Relaxed structures: Sc2GaN3

Biaxial strain was applied to Sc2GaN3 in the (0001) plane. Positive strain is tensile. Indices refer to the conventional cell of the ordered crystal (P-3m1). On the cubic axes of the simpler crystal in which Sc and Ga aren't told apart, (0001) is of the type {111}. The atoms and the rest of the lattice relaxed, so that the only stress is the imposed one.

Sc2GaN3 (P-3m1), relaxed in r2SCAN (our DFT code):
{"group": "P-3m1", "cell": {"a": 3.136, "c": 7.538}, "sites": [["Ga", "1a", 0, 0, 0], ["N", "1b", 0, 0, 0.5], ["N", "2d", "1/3", "2/3", 0.1566], ["Sc", "2d", "1/3", "2/3", 0.6738]]}

Sc2GaN3 (P-3m1), relaxed in LAK (VASP):
{"group": "P-3m1", "cell": {"a": 3.162, "c": 7.619}, "sites": [["Ga", "1a", 0, 0, 0], ["N", "1b", 0, 0, 0.5], ["N", "2d", "1/3", "2/3", 0.1562], ["Sc", "2d", "1/3", "2/3", 0.6739]]}

Sc2GaN3 (P-3m1), -1.2% biaxial strain in the (0001) plane, relaxed in r2SCAN (our DFT code):
{"group": "P-3m1", "cell": {"a": 3.098, "c": 7.578}, "sites": [["Ga", "1a", 0, 0, 0], ["N", "1b", 0, 0, 0.5], ["N", "2d", "1/3", "2/3", 0.1563], ["Sc", "2d", "1/3", "2/3", 0.6738]]}

Sc2GaN3 (P-3m1), -1.2% biaxial strain in the (0001) plane, relaxed in PBEsol (our DFT code):
{"group": "P-3m1", "cell": {"a": 3.087, "c": 7.535}, "sites": [["Ga", "1a", 0, 0, 0], ["N", "1b", 0, 0, 0.5], ["N", "2d", "1/3", "2/3", 0.1572], ["Sc", "2d", "1/3", "2/3", 0.6736]]}

Sc2GaN3 (P-3m1), -1.2% biaxial strain in the (0001) plane, relaxed in LAK (VASP):
{"group": "P-3m1", "cell": {"a": 3.123, "c": 7.659}, "sites": [["Ga", "1a", 0, 0, 0], ["N", "1b", 0, 0, 0.5], ["N", "2d", "1/3", "2/3", 0.1559], ["Sc", "2d", "1/3", "2/3", 0.6738]]}

Sc2GaN3 (P-3m1), +1.2% biaxial strain in the (0001) plane, relaxed in r2SCAN (our DFT code):
{"group": "P-3m1", "cell": {"a": 3.174, "c": 7.499}, "sites": [["Ga", "1a", 0, 0, 0], ["N", "1b", 0, 0, 0.5], ["N", "2d", "1/3", "2/3", 0.1569], ["Sc", "2d", "1/3", "2/3", 0.6739]]}

Sc2GaN3 (P-3m1), +1.2% biaxial strain in the (0001) plane, relaxed in PBEsol (our DFT code):
{"group": "P-3m1", "cell": {"a": 3.162, "c": 7.449}, "sites": [["Ga", "1a", 0, 0, 0], ["N", "1b", 0, 0, 0.5], ["N", "2d", "1/3", "2/3", 0.1578], ["Sc", "2d", "1/3", "2/3", 0.6737]]}

Sc2GaN3 (P-3m1), +1.2% biaxial strain in the (0001) plane, relaxed in LAK (VASP):
{"group": "P-3m1", "cell": {"a": 3.199, "c": 7.583}, "sites": [["Ga", "1a", 0, 0, 0], ["N", "1b", 0, 0, 0.5], ["N", "2d", "1/3", "2/3", 0.1567], ["Sc", "2d", "1/3", "2/3", 0.6739]]}

Sc2GaN3 (P-3m1), +2.4% biaxial strain in the (0001) plane, relaxed in r2SCAN (our DFT code):
{"group": "P-3m1", "cell": {"a": 3.211, "c": 7.461}, "sites": [["Ga", "1a", 0, 0, 0], ["N", "1b", 0, 0, 0.5], ["N", "2d", "1/3", "2/3", 0.1573], ["Sc", "2d", "1/3", "2/3", 0.674]]}

Sc2GaN3 (P-3m1), +2.4% biaxial strain in the (0001) plane, relaxed in PBEsol (our DFT code):
{"group": "P-3m1", "cell": {"a": 3.199, "c": 7.407}, "sites": [["Ga", "1a", 0, 0, 0], ["N", "1b", 0, 0, 0.5], ["N", "2d", "1/3", "2/3", 0.1582], ["Sc", "2d", "1/3", "2/3", 0.6738]]}

Sc2GaN3 (P-3m1), +2.4% biaxial strain in the (0001) plane, relaxed in LAK (VASP):
{"group": "P-3m1", "cell": {"a": 3.237, "c": 7.538}, "sites": [["Ga", "1a", 0, 0, 0], ["N", "1b", 0, 0, 0.5], ["N", "2d", "1/3", "2/3", 0.1571], ["Sc", "2d", "1/3", "2/3", 0.6739]]}

Sc2GaN3 (P-3m1), +2.4% biaxial strain in the (0001) plane, other dimensions held, relaxed in r2SCAN (our DFT code):
{"group": "P-3m1", "cell": {"a": 3.211, "c": 7.539}, "sites": [["Ga", "1a", 0, 0, 0], ["N", "1b", 0, 0, 0.5], ["N", "2d", "1/3", "2/3", 0.1573], ["Sc", "2d", "1/3", "2/3", 0.6738]]}

Sc2GaN3 (P-3m1), +2.4% biaxial strain in the (0001) plane, other dimensions held, relaxed in PBEsol (our DFT code):
{"group": "P-3m1", "cell": {"a": 3.199, "c": 7.492}, "sites": [["Ga", "1a", 0, 0, 0], ["N", "1b", 0, 0, 0.5], ["N", "2d", "1/3", "2/3", 0.1583], ["Sc", "2d", "1/3", "2/3", 0.6736]]}

Sc2GaN3 (P-3m1), +2.4% biaxial strain in the (0001) plane, other dimensions held, relaxed in LAK (VASP):
{"group": "P-3m1", "cell": {"a": 3.237, "c": 7.62}, "sites": [["Ga", "1a", 0, 0, 0], ["N", "1b", 0, 0, 0.5], ["N", "2d", "1/3", "2/3", 0.1573], ["Sc", "2d", "1/3", "2/3", 0.6736]]}
